Relaxed structures: MgGeFe4O8

In MgGeFe4O8, the spins of the Fe atoms were started parallel, alternating in sign from one plane of Fe to the next, or absent. Indices refer to the conventional cell of the ordered crystal (F-43m). The atoms, the lattice and the sizes of the moments relaxed in each state.

MgGeFe4O8 (started in F-43m), spins alternating (001) planes, relaxed in PBEsol:
{"group": "Imm2", "cell": {"a": 5.911, "b": 5.912, "c": 8.435}, "sites": [["Fe", "4c", 0.2464, 0, 0.3835], ["Fe", "4d", 0, 0.2459, 0.6164], ["Ge", "2a", 0, 0, 0.0001], ["Mg", "2b", 0, 0.5, 0.2502], ["O", "4c", 0.2341, 0, 0.6151], ["O", "4c", 0.2486, 0, 0.1259], ["O", "4d", 0, 0.2338, 0.3849], ["O", "4d", 0, 0.2484, 0.8741]]}

MgGeFe4O8 (F-43m), no spin, relaxed in PBEsol:
{"group": "F-43m", "cell": {"a": 8.11}, "sites": [["Fe", "16e", 0.121, 0.121, 0.379], ["Ge", "4a", 0, 0, 0], ["Mg", "4d", 0.25, 0.25, 0.75], ["O", "16e", 0.1127, 0.1127, 0.6127], ["O", "16e", 0.137, 0.137, 0.137]]}
